Hf3WCN3 (Amm2)

This crystal was built from Hf3TiCN3 (Amm2; itself made from HfN by substitution) by replacing Ti by W.

Structure relaxed by r2SCAN in our DFT code. Relaxed separately: the hybrid HSE06 (our DFT code) and the hybrid HISS+SOC (our DFT code).

Computing times, on virtual CPUs of a shared AMD EPYC server
Method | k-points | One run
r2SCAN (our DFT code) | 11×7×7 | 82 s on 1 CPU
r2SCAN (VASP) | 11×7×7 | not given
r2SCAN+D3(BJ)-ATM (our DFT code) | 11×7×7 | 63 s on 1 CPU
HSE06 (our DFT code) | 9×6×6 | 1.7 min on 4 CPUs
HISS+SOC (our DFT code) | 9×6×6 | 4.1 min on 16 CPUs
One run is the wall time to compute the 8-atom cell from scratch, at fixed geometry with those k-points, plus any analysis of its bands, orbitals and charges, which differs between methods.

A machine-learned potential finds that this structure, once disturbed, distorts and gains at least 6 meV per atom. The formation energy's elemental references include diamond-cubic C. HSE06 tends to make a metal's bands too wide and its moments too large, so a GGA is often nearer to measurement. HISS+SOC tends to make a metal's bands too wide and its moments too large, so a GGA is often nearer to measurement. HISS is a doubly range-separated hybrid on PBE, with exact exchange only at middle range. The density of states is a broadened average over interpolated bands, and can be 20% or more from the value at the Fermi level itself. The k-mesh alone can make changes of about 3% in the density of states, so its trend here is hardly resolved.

The crystal is orthorhombic (Amm2). Its primitive cell in JSON:
{"lattice_angstrom": [[3.1834, 0.0, 0.0], [0.0, 3.1715, 4.5262], [0.0, -3.1715, 4.5262]], "species": ["C", "N", "N", "N", "W", "Hf", "Hf", "Hf"], "fractional": [[0.0, 0.7538, 0.7538], [0.0, 0.2493, 0.2493], [0.5, 0.748, 0.2499], [0.5, 0.2499, 0.748], [0.0, 0.5167, 0.5167], [0.0, 0.9907, 0.9907], [0.5, 0.4991, 0.9926], [0.5, 0.9926, 0.4991]]}

Property | r2SCAN | HSE06 | HISS+SOC
Formation energy (eV/atom) | −1.290 | −1.182 | n/a
Volume per atom (Å³) | 11.42 | 11.37 | 11.29
Density of states at E_F (states/eV per atom) | 0.29 | 0.24 | 0.18

It has no band gap in r2SCAN, and the states at the Fermi level are mainly W d and Hf d. It has none in HSE06 or HISS+SOC either.

At 0 K, the machine-learned potential MACE-MPA-0 finds it unstable, with imaginary vibration in a supercell of 16 atoms (down to 77i cm⁻¹).